Relaxed structures: Nb2VAu9

In Nb2VAu9, every V atom was replaced by Ti, Sb or Hf. Each began in the structure of Nb2VAu9, and the atoms and the lattice relaxed within its symmetry.

Nb2VAu9 (P-3m1), spin-polarized, relaxed in r2SCAN+D3(BJ)-ATM:
{"group": "P-3m1", "cell": {"a": 5.839, "c": 7.157}, "sites": [["Au", "3e", 0, 0.5, 0], ["Au", "6i", 0.1658, 0.3316, 0.3306], ["Nb", "2d", "1/3", "2/3", 0.66], ["V", "1a", 0, 0, 0]]}

Nb2VAu9 (P-3m1), spin-polarized, relaxed in HSE06:
{"group": "P-3m1", "cell": {"a": 5.869, "c": 7.2}, "sites": [["Au", "3e", 0, 0.5, 0], ["Au", "6i", 0.1659, 0.3318, 0.3304], ["Nb", "2d", "1/3", "2/3", 0.6583], ["V", "1a", 0, 0, 0]]}

TiNb2Au9 (P-3m1), spin-polarized, relaxed in PBEsol (doubtful: two programs disagree under PBEsol):
{"group": "P-3m1", "cell": {"a": 5.799, "c": 7.144}, "sites": [["Au", "3e", 0, 0.5, 0], ["Au", "6i", 0.1661, 0.3321, 0.3313], ["Nb", "2d", "1/3", "2/3", 0.6639], ["Ti", "1a", 0, 0, 0]]}

TiNb2Au9 (P-3m1), spin-polarized, relaxed in r2SCAN+D3(BJ)-ATM:
{"group": "P-3m1", "cell": {"a": 5.858, "c": 7.16}, "sites": [["Au", "3e", 0, 0.5, 0], ["Au", "6i", 0.1658, 0.3317, 0.3303], ["Nb", "2d", "1/3", "2/3", 0.6628], ["Ti", "1a", 0, 0, 0]]}

Nb2SbAu9 (P-3m1), relaxed in PBEsol (doubtful: two programs disagree under PBEsol):
{"group": "P-3m1", "cell": {"a": 5.969, "c": 6.962}, "sites": [["Au", "3e", 0, 0.5, 0], ["Au", "6i", 0.1709, 0.3419, 0.3416], ["Nb", "2d", "1/3", "2/3", 0.6616], ["Sb", "1a", 0, 0, 0]]}

Nb2SbAu9 (P-3m1), relaxed in r2SCAN+D3(BJ)-ATM:
{"group": "P-3m1", "cell": {"a": 6.116, "c": 6.775}, "sites": [["Au", "3e", 0, 0.5, 0], ["Au", "6i", 0.1705, 0.3409, 0.3375], ["Nb", "2d", "1/3", "2/3", 0.6534], ["Sb", "1a", 0, 0, 0]]}

HfNb2Au9 (P-3m1), relaxed in PBEsol (doubtful: two programs disagree under PBEsol):
{"group": "P-3m1", "cell": {"a": 5.856, "c": 7.107}, "sites": [["Au", "3e", 0, 0.5, 0], ["Au", "6i", 0.167, 0.334, 0.3356], ["Hf", "1a", 0, 0, 0], ["Nb", "2d", "1/3", "2/3", 0.6662]]}

HfNb2Au9 (P-3m1), relaxed in r2SCAN+D3(BJ)-ATM:
{"group": "P-3m1", "cell": {"a": 5.886, "c": 7.157}, "sites": [["Au", "3e", 0, 0.5, 0], ["Au", "6i", 0.1668, 0.3337, 0.3353], ["Hf", "1a", 0, 0, 0], ["Nb", "2d", "1/3", "2/3", 0.6662]]}

HfNb2Au9 (P-3m1), relaxed in HSE06:
{"group": "P-3m1", "cell": {"a": 5.909, "c": 7.166}, "sites": [["Au", "3e", 0, 0.5, 0], ["Au", "6i", 0.1669, 0.3338, 0.3364], ["Hf", "1a", 0, 0, 0], ["Nb", "2d", "1/3", "2/3", 0.6632]]}

HfNb2Au9 (P-3m1), held on the lattice of Nb2VAu9, relaxed in r2SCAN (doubtful: two programs disagree under PBEsol):
{"group": "P-3m1", "cell": {"a": 5.857, "c": 7.179}, "sites": [["Au", "3e", 0, 0.5, 0], ["Au", "6i", 0.1669, 0.3337, 0.3354], ["Hf", "1a", 0, 0, 0], ["Nb", "2d", "1/3", "2/3", 0.6664]]}

HfNb2Au9 (P-3m1), held on the lattice of Nb2VAu9, relaxed in PBEsol (doubtful: two programs disagree under PBEsol):
{"group": "P-3m1", "cell": {"a": 5.781, "c": 7.136}, "sites": [["Au", "3e", 0, 0.5, 0], ["Au", "6i", 0.1672, 0.3344, 0.3358], ["Hf", "1a", 0, 0, 0], ["Nb", "2d", "1/3", "2/3", 0.6676]]}

HfNb2Au9 (P-3m1), held on the lattice of Nb2VAu9, relaxed in r2SCAN+D3(BJ)-ATM:
{"group": "P-3m1", "cell": {"a": 5.839, "c": 7.156}, "sites": [["Au", "3e", 0, 0.5, 0], ["Au", "6i", 0.1669, 0.3338, 0.3353], ["Hf", "1a", 0, 0, 0], ["Nb", "2d", "1/3", "2/3", 0.6666]]}
